Computed properties of Sn4Ge7C (P3m1)

This crystal was derived from Sn4Ge7Si (P3m1; itself made from Ge by substitution) by replacing Si by C.

The geometry is from PBEsol (420 eV cutoff) under symmetry constraints. Values from the hybrid HSE06 and the machine-learned potential PET-OMat-S follow a separate relaxation.

Computing times, on virtual CPUs of a shared AMD EPYC server
Method | k-points | One run
PBEsol | 8×8×2 | 55 s on 1 CPU
r2SCAN | 8×8×2 | 58 s on 1 CPU
HSE06 | 8×8×2 | 80 s on 8 CPUs
PET-OMat-S | n/a | under 1 s on 1 CPU
One run is the wall time to compute the 12-atom cell from scratch, at fixed geometry with those k-points, plus any analysis of its bands, orbitals and charges, which differs between methods.

A machine-learned potential finds that this structure, once disturbed, distorts and gains at least 95 meV per atom. PBEsol: This metal's shear constants change too much with the k-mesh or smearing to give. The formation energy's elemental references include diamond-cubic C. HSE06 tends to make a metal's bands too wide and its moments too large, so a GGA is often nearer to measurement. The density of states is a broadened average over interpolated bands, and can be 20% or more from the value at the Fermi level itself.

The crystal is trigonal (P3m1). Its primitive cell in POSCAR format:
Sn4Ge7C
1.0
-2.0307 3.5174 0
-2.0307 -3.5174 0
0 0 20.638
C Ge Sn
1 7 4
Direct
0.3333 0.6667 0.6297
0.6667 0.3333 0.154
0.3333 0.6667 0.3331
0.6667 0.3333 0.3726
0.3333 0.6667 0.5324
0.6667 0.3333 0.4921
0.6667 0.3333 0.6486
0.3333 0.6667 0.9763
0.6667 0.3333 0.027
0.3333 0.6667 0.2049
0.3333 0.6667 0.8501
0.6667 0.3333 0.7793

Property | PBEsol | HSE06 | PET-OMat-S
Formation energy (eV/atom) | 0.367 | 0.413 | 0.350
Volume per atom (Å³) | 24.57 | 24.85 | 25.92
Bulk modulus (GPa) | 58 | n/a | 47
Density of states within 0.4 eV of E_F (states/eV per atom) | 0.24 | 0.14 | n/a

It has no band gap in PBEsol, and the states at the Fermi level are mainly Ge p and Sn p. It has none in HSE06 either.

At 0 K, PBEsol finds no imaginary vibration at the zone centre, though PET-OMat-S finds it unstable, with imaginary vibration in a supercell of 48 atoms (down to 111i cm⁻¹). In PBEsol it is unstable against its elements.